Computed properties of PbHgS2 (P-3m1)

This crystal was modelled from SnHgS2 (P-3m1) by replacing Sn by Pb.

Method
r2SCAN: meta-GGA DFT (VASP), gave the structure
HSE06: hybrid DFT (PySCF), at the r2SCAN geometry
PBEsol: plane-wave DFT (VASP), relaxed for itself
PET-OMAD-S: machine-learned potential, relaxed for itself

Computing times, on virtual CPUs of a shared AMD EPYC server
Method | k-points | One run
r2SCAN (VASP) | 10×10×4 | not given
r2SCAN (GPAW) | 10×10×4 | 4 min on 2 CPUs
PBEsol (VASP) | 10×10×4 | not given
revTPSS (VASP) | 10×10×4 | not given
TASK (GPAW) | 10×10×4 | 1.8 min on 2 CPUs
sX-LDA (VASP) | 6×6×2 | not given
HSE06 (PySCF) | 6×6×2 | not given
PET-OMAD-S | n/a | under 1 s on 1 CPU
One run is the wall time to compute the 4-atom cell from scratch, at fixed geometry with those k-points, plus any analysis of its bands, orbitals and charges, which differs between methods.

The cell's proportions changed by 43% as it relaxed. A machine-learned potential finds that this structure, once disturbed, distorts and gains at least 99 meV per atom. The HSE06 k-mesh misses a band edge, which was reached by a step of 0.08 eV along the r2SCAN bands. Spin-orbit coupling is left out of the properties listed below, though the crystal holds Hg and Pb. The formation energy's elemental references include the S8 molecule.

Structure
The crystal is trigonal (P-3m1). Its primitive cell in fractional coordinates:
a, b, c = 4.024, 4.024, 6.879 Å; α, β, γ = 90°, 90°, 120°
S 0.3333 0.6667 0.2281
S 0.6667 0.3333 0.7719
Pb 0 0 0.5
Hg 0 0 0

Properties
Band gap (eV): r2SCAN gives 0.10, HSE06 gives 0.40, PBEsol gives 0.00
Formation energy (eV/atom): r2SCAN gives −0.298, PBEsol gives −0.241, PET-OMAD-S gives −0.255
Volume per atom (Å³): r2SCAN gives 24.12, PBEsol gives 23.28, PET-OMAD-S gives 23.18
Highest TO phonon at Γ (cm⁻¹): PBEsol gives 224, PET-OMAD-S gives 225

In GPAW, r2SCAN gives a formation energy of −0.344 eV/atom.

Stability
At 0 K, PBEsol finds it unstable against strain.